Crystal record: Pb2Hg2STe3 (C2/m)

Pb2Hg2STe3 was derived from Pb2Cd2STe3 (C2/m; itself made from CdTe by substitution) by replacing Cd by Hg.

Method
Structure relaxed by r2SCAN in the program VASP. Also run on that structure: SOGGA (VASP). Relaxed separately: PBEsol (GPAW) and the machine-learned potential MACE-MPA-0.

Computing times, on virtual CPUs of a shared AMD EPYC server
Method | k-points | One run
r2SCAN (VASP) | 9×9×5 | not given
r2SCAN (GPAW) | 9×9×5 | 21 min on 8 CPUs
PBEsol (GPAW) | 9×9×5 | 4.6 min on 8 CPUs
SOGGA (VASP) | 9×9×5 | not given
HSE06 (VASP) | 5×5×3 | not given
MACE-MPA-0 | n/a | under 1 s on 1 CPU
One run is the wall time to compute the 8-atom cell from scratch, at fixed geometry with those k-points, plus any analysis of its bands, orbitals and charges, which differs between methods.

A machine-learned potential finds that this structure, once disturbed, distorts and gains at least 45 meV per atom. The formation energy's elemental references include the S8 molecule. SOGGA is a GGA for solids, which keeps the gradient expansion to second order. The density of states is a broadened average over interpolated bands, and can be 20% or more from the value at the Fermi level itself.

Properties
Property | Method and value
Formation energy (eV/atom) | r2SCAN gives −0.242, PBEsol gives −0.190, MACE-MPA-0 gives −0.208
Volume per atom (Å³) | r2SCAN gives 30.59, PBEsol gives 28.25, MACE-MPA-0 gives 32.40
Bulk modulus (GPa) | MACE-MPA-0 gives 17
Density of states at E_F (states/eV per atom) | r2SCAN gives 0.24, PBEsol gives 0.32, SOGGA gives 0.33

It has no band gap in r2SCAN.

Stability
At 0 K, MACE-MPA-0 finds it unstable, with imaginary vibration at the zone centre (down to 47i cm⁻¹).

Structure
The crystal is monoclinic (C2/m). Its primitive cell in extended XYZ format, in Å:
8
Lattice="7.5896 -2.2563 -0.2973 7.5896 2.2563 -0.2973 -1.6918 0 7.2119" pbc="T T T"
S 6.744 0 3.309
Hg 12.614 0 3.855
Hg 0.873 0 2.762
Te 0 0 0
Te 11.037 0 1.532
Te 2.451 0 5.086
Pb 5.405 0 0.81
Pb 8.082 0 5.807